Relaxed structures: Rh3Sn4

In Rh3Sn4, a fraction x of the Rh atoms was replaced by Ir. Every composition used one cell of 14 atoms with 6 of these sites, and the atoms and the lattice relaxed.

Rh3Sn4 (P-1), relaxed in PBEsol:
{"group": "P-1", "cell": {"a": 4.085, "b": 5.384, "c": 6.649, "alpha": 99.9, "beta": 107.86, "gamma": 90.02}, "sites": [["Rh", "1a", 0, 0, 0], ["Rh", "2i", 0.2051, 0.3268, 0.4105], ["Sn", "2i", 0.1775, 0.8129, 0.3543], ["Sn", "2i", 0.433, 0.6918, 0.8662]]}

Rh3Sn4 (P-1), relaxed in r2SCAN:
{"group": "P-1", "cell": {"a": 4.08, "b": 5.399, "c": 6.736, "alpha": 98.54, "beta": 107.59, "gamma": 90.05}, "sites": [["Rh", "1a", 0, 0, 0], ["Rh", "2i", 0.2019, 0.3258, 0.4033], ["Sn", "2i", 0.1788, 0.8139, 0.3575], ["Sn", "2i", 0.4343, 0.6953, 0.8693]]}

Rh3Sn4 (P-1), relaxed in HSE06:
{"group": "P-1", "cell": {"a": 4.048, "b": 5.36, "c": 6.748, "alpha": 98.2, "beta": 107.41, "gamma": 90.05}, "sites": [["Rh", "1a", 0, 0, 0], ["Rh", "2i", 0.2012, 0.3248, 0.4019], ["Sn", "2i", 0.178, 0.8127, 0.3557], ["Sn", "2i", 0.4335, 0.6955, 0.8677]]}

IrRh5Sn8 (P-1), relaxed in r2SCAN:
{"group": "P-1", "cell": {"a": 6.722, "b": 6.786, "c": 6.787, "alpha": 105.92, "beta": 93.71, "gamma": 107.56}, "sites": [["Ir", "1a", 0, 0, 0], ["Rh", "1g", 0, 0.5, 0.5], ["Rh", "2i", 0.4024, 0.2638, 0.9381], ["Rh", "2i", 0.4038, 0.7633, 0.4383], ["Sn", "2i", 0.1289, 0.4354, 0.1307], ["Sn", "2i", 0.1293, 0.9339, 0.6292], ["Sn", "2i", 0.358, 0.9951, 0.183], ["Sn", "2i", 0.3584, 0.497, 0.683]]}

IrRh5Sn8 (P-1), relaxed in HSE06:
{"group": "P-1", "cell": {"a": 6.723, "b": 6.741, "c": 6.744, "alpha": 106.0, "beta": 93.81, "gamma": 107.21}, "sites": [["Ir", "1a", 0, 0, 0], ["Rh", "1g", 0, 0.5, 0.5], ["Rh", "2i", 0.4014, 0.263, 0.9384], ["Rh", "2i", 0.4029, 0.7626, 0.4385], ["Sn", "2i", 0.1302, 0.436, 0.1312], ["Sn", "2i", 0.1308, 0.9344, 0.6296], ["Sn", "2i", 0.3562, 0.9939, 0.1834], ["Sn", "2i", 0.3568, 0.4962, 0.6834]]}

Ir2RhSn4 (P1), relaxed in PBEsol:
14
Lattice="6.2358 -2.0856 -0.3684 -1.1526 4.1683 5.364 -1.152 -4.1722 5.3671" pbc="T T T"
Ir 0.009 0 0.014
Sn 3.86 -2.087 0.737
Ir 2.408 -0.002 1.581
Sn 4.551 -4.173 3.375
Rh 2.68 -2.086 3.407
Sn 4.551 -0.002 3.373
Sn 1.223 -0.001 4.227
Ir -1.143 -0.002 5.38
Sn 2.708 -2.088 6.103
Ir 1.256 -0.003 6.946
Sn -0.633 -2.087 7.018
Sn -0.633 2.083 7.016
Rh 1.527 -2.088 8.772
Sn 0.071 -0.003 9.593

Ir2RhSn4 (P1), relaxed in r2SCAN:
14
Lattice="6.2755 -2.0868 -0.3742 -1.1623 4.1699 5.412 -1.1614 -4.1744 5.4155" pbc="T T T"
Ir 0.007 0 0.012
Sn 3.886 -2.088 0.726
Ir 2.446 -0.002 1.589
Sn 4.57 -4.175 3.402
Rh 2.671 -2.087 3.447
Sn 4.569 -0.003 3.4
Sn 1.225 -0.001 4.283
Ir -1.155 -0.002 5.426
Sn 2.724 -2.09 6.14
Ir 1.284 -0.004 7.003
Sn -0.625 -2.088 7.075
Sn -0.626 2.084 7.073
Rh 1.509 -2.089 8.861
Sn 0.063 -0.003 9.696

Ir5RhSn8 (P1), relaxed in r2SCAN:
14
Lattice="6.2771 -2.083 -0.406 -1.1887 4.1631 5.452 -1.1881 -4.1672 5.4553" pbc="T T T"
Sn 3.873 -2.083 0.715
Ir 2.455 0.012 1.587
Sn 4.556 -4.147 3.401
Sn 4.55 -0.022 3.398
Rh 2.627 -2.089 3.462
Sn 1.207 -0.006 4.322
Ir -1.165 -0.001 5.476
Sn 2.719 -2.088 6.156
Ir 1.274 -0.019 7.041
Sn -0.673 -2.096 7.113
Sn -0.638 2.091 7.111
Ir 1.448 -2.079 8.911
Sn -0.002 0.003 9.779
Ir 3.883 -2.087 10.49

Ir3Sn4 (P-1), relaxed in PBEsol:
{"group": "P-1", "cell": {"a": 4.166, "b": 5.553, "c": 6.581, "alpha": 74.76, "beta": 71.56, "gamma": 89.98}, "sites": [["Ir", "1a", 0, 0, 0], ["Ir", "2i", 0.2253, 0.3263, 0.5497], ["Sn", "2i", 0.1732, 0.8182, 0.6533], ["Sn", "2i", 0.4297, 0.6856, 0.1408]]}

Ir3Sn4 (P-1), relaxed in r2SCAN:
{"group": "P-1", "cell": {"a": 4.153, "b": 5.636, "c": 6.625, "alpha": 74.37, "beta": 71.77, "gamma": 89.98}, "sites": [["Ir", "1a", 0, 0, 0], ["Ir", "2i", 0.2282, 0.324, 0.5439], ["Sn", "2i", 0.1725, 0.8221, 0.6548], ["Sn", "2i", 0.4273, 0.6866, 0.1454]]}
